Relaxed structures: Cu2SnTe3

The Cu and Sn atoms of Cu2SnTe3 were arranged in different patterns on the sites that they share. All patterns used one cell of 12 atoms with 6 of these sites, and the atoms and the lattice relaxed.

Cu2SnTe3 (Cc), Cc order, relaxed in r2SCAN (VASP):
{"group": "Cc", "cell": {"a": 7.501, "b": 12.971, "c": 7.515, "beta": 109.53}, "sites": [["Cu", "4a", 0.2504, 0.253, 0.4989], ["Cu", "4a", 0.2662, 0.4171, 0.0017], ["Sn", "4a", 0.2456, 0.0897, 0.9843], ["Te", "4a", 0.3517, 0.4164, 0.3635], ["Te", "4a", 0.3892, 0.263, 0.8604], ["Te", "4a", 0.3996, 0.096, 0.3886]]}

Cu2SnTe3 (Cm), Cm order, relaxed in PBEsol (VASP):
{"group": "Cm", "cell": {"a": 7.42, "b": 12.856, "c": 7.464, "beta": 108.99}, "sites": [["Cu", "2a", 0.01, 0, 0.0243], ["Cu", "2a", 0.4944, 0, 0.4888], ["Cu", "4b", 0.4952, 0.1629, 0.0246], ["Sn", "4b", 0.4897, 0.3325, 0.4828], ["Te", "2a", 0.3551, 0.5, 0.659], ["Te", "2a", 0.3694, 0, 0.1313], ["Te", "4b", 0.353, 0.3336, 0.0843], ["Te", "4b", 0.395, 0.1514, 0.6594]]}
